HfNbPtS6 (P3m1)

The starting structure is that of HfS2 (P-3m1), with 1/3 of the Hf replaced by Nb and 1/3 of the Hf replaced by Pt in one ordered arrangement.

Method
r2SCAN+D3(BJ): meta-GGA DFT (VASP), gave the structure
HSE06+D3(BJ): hybrid DFT (VASP), at the r2SCAN+D3(BJ) geometry
RPA@r2SCAN: random-phase approximation (VASP), at the r2SCAN+D3(BJ) geometry

Computing times, on virtual CPUs of a shared AMD EPYC server
Method | k-points | One run
r2SCAN+D3(BJ) (VASP) | 10×10×2 | not given
r2SCAN+D3(BJ) (GPAW) | 10×10×2 | 2.4 min on 6 CPUs
MS-B86bl (VASP) | 10×10×2 | not given
SCAN (VASP) | 10×10×2 | not given
HSE06+D3(BJ) (VASP) | 10×10×2 | not given
RPA@r2SCAN (VASP) | n/a | not given
PBEsol+DMFT (w2dynamics) | 12×12×2 | not given
One run is the wall time to compute the 9-atom cell from scratch, at fixed geometry with those k-points, plus any analysis of its bands, orbitals and charges, which differs between methods. HSE06+D3(BJ) (VASP) takes its exact exchange from every second k-point along each axis. The RPA's time for a cell covers about twenty starts of its program, on the primitive cell and several k-meshes, which count as one run. DMFT's k-points and times are for primitive cells, which can have fewer atoms, and one run covers its bands and all the iterations of its loop.

The formation energy's elemental references include the S8 molecule. The RPA's numerical error is about 5 meV per atom in a crystal with a clear gap and 15 in one without, or at times three times that, so it doesn't resolve smaller differences. HSE06+D3(BJ) tends to make a metal's bands too wide and its moments too large, so a GGA is often nearer to measurement. The density of states is a broadened average over interpolated bands, and can be 20% or more from the value at the Fermi level itself.

Structure
{"space_group": "P3m1 (No. 156)", "abc_angstrom": [3.513, 3.513, 16.961], "angles": [90, 90, 120], "sites": [["S", "1c", 0.6667, 0.3333, 0.2416], ["S", "1b", 0.3333, 0.6667, 0.0708], ["S", "1c", 0.6667, 0.3333, 0.5875], ["S", "1b", 0.3333, 0.6667, 0.4161], ["S", "1c", 0.6667, 0.3333, 0.9241], ["S", "1b", 0.3333, 0.6667, 0.76], ["Nb", "1a", 0, 0, 0.6737], ["Hf", "1a", 0, 0, 0.3289], ["Pt", "1a", 0, 0, 0.9974]]}

Properties
Property | Method and value
Formation energy (eV/atom) | r2SCAN+D3(BJ) gives −1.194, RPA@r2SCAN gives −1.139
Volume per atom (Å³) | r2SCAN+D3(BJ) gives 20.14
Density of states at E_F (states/eV per atom) | r2SCAN+D3(BJ) gives 0.26, HSE06+D3(BJ) gives 0.18

It has no band gap in r2SCAN+D3(BJ), and the states at the Fermi level are mainly Nb d. It has none in HSE06+D3(BJ) either. Dynamical mean-field theory (PBEsol+DMFT in w2dynamics; U = 3 eV and J = 0.48 eV on Nb d; a static U of 3 eV on S p) describes the paramagnet at 600 K. Such results depend on U and J, and some true Mott insulators stay metals. The paramagnet is a Fermi liquid. It has a mass enhancement of 1.2 and no large unscreened d moment.